Relaxed structures: K5AuAs2

In K5AuAs2, a fraction x of the As atoms was replaced by P. Every composition used one cell of 16 atoms with 4 of these sites, and the atoms and the lattice relaxed.

K5AuP2 (P63/mmc), relaxed in PBEsol (GPAW):
{"group": "P6_3/mmc", "cell": {"a": 5.597, "c": 18.601}, "sites": [["Au", "2c", "1/3", "2/3", 0.25], ["K", "2d", "1/3", "2/3", 0.75], ["K", "4e", 0, 0, 0.1449], ["K", "4f", "1/3", "2/3", 0.5487], ["P", "4f", "1/3", "2/3", 0.1217]]}
